Relaxed structures: Be4MnRu

One point defect at a time was put into Be4MnRu: Ru-on-Mn antisite; Ru vacancy; Be-on-Ru antisite. The perfect cell has 36 atoms. Its lattice was held, and the atoms relaxed.

Be4MnRu (P63mc), spin-polarized, relaxed in PBE (VASP):
{"group": "P6_3mc", "cell": {"a": 4.289, "c": 7.022}, "sites": [["Be", "2a", 0, 0, 0.4989], ["Be", "6c", 0.1695, 0.339, 0.7501], ["Mn", "2b", "1/3", "2/3", 0.0627], ["Ru", "2b", "1/3", "2/3", 0.4381]]}

A neutral Ru-on-Mn antisite in Be4MnRu (P63mc), 36-atom cell, spin-polarized, relaxed in PBE (VASP):
{"group": "P31m", "cell": {"a": 7.429, "c": 7.022}, "sites": [["Be", "3c", 0, 0.1634, 0.251], ["Be", "3c", 0, 0.333, 0.4991], ["Be", "3c", 0, 0.3338, 0.9992], ["Be", "3c", 0, 0.5025, 0.7505], ["Be", "6d", 0.1638, 0.831, 0.7497], ["Be", "6d", 0.1692, 0.5033, 0.2498], ["Mn", "2b", "1/3", "2/3", 0.5616], ["Mn", "3c", 0, 0.6674, 0.0624], ["Ru", "1a", 0, 0, 0.5617], ["Ru", "1a", 0, 0, 0.9431], ["Ru", "2b", "1/3", "2/3", 0.939], ["Ru", "3c", 0, 0.6621, 0.4367]]}

A neutral Ru vacancy in Be4MnRu (P63mc), 36-atom cell, spin-polarized, relaxed in PBE (VASP):
{"group": "P31m", "cell": {"a": 7.429, "c": 7.022}, "sites": [["Be", "3c", 0, 0.4956, 0.2505], ["Be", "3c", 0, 0.6563, 0.4981], ["Be", "3c", 0, 0.6655, 0.0012], ["Be", "3c", 0, 0.8344, 0.7582], ["Be", "6d", 0.1677, 0.3402, 0.2471], ["Be", "6d", 0.1697, 0.6662, 0.7493], ["Mn", "1a", 0, 0, 0.0777], ["Mn", "2b", "1/3", "2/3", 0.06], ["Mn", "3c", 0, 0.3164, 0.5582], ["Ru", "2b", "1/3", "2/3", 0.4366], ["Ru", "3c", 0, 0.333, 0.9379]]}

A neutral Be-on-Ru antisite in Be4MnRu (P63mc), 36-atom cell, spin-polarized, relaxed in PBE (VASP):
{"group": "P31m", "cell": {"a": 7.429, "c": 7.022}, "sites": [["Be", "1a", 0, 0, 0.4405], ["Be", "3c", 0, 0.497, 0.251], ["Be", "3c", 0, 0.6597, 0.4995], ["Be", "3c", 0, 0.667, 0.001], ["Be", "3c", 0, 0.8345, 0.7538], ["Be", "6d", 0.1645, 0.3363, 0.2486], ["Be", "6d", 0.1695, 0.6655, 0.749], ["Mn", "1a", 0, 0, 0.0729], ["Mn", "2b", "1/3", "2/3", 0.0594], ["Mn", "3c", 0, 0.3237, 0.5608], ["Ru", "2b", "1/3", "2/3", 0.4361], ["Ru", "3c", 0, 0.3329, 0.9372]]}
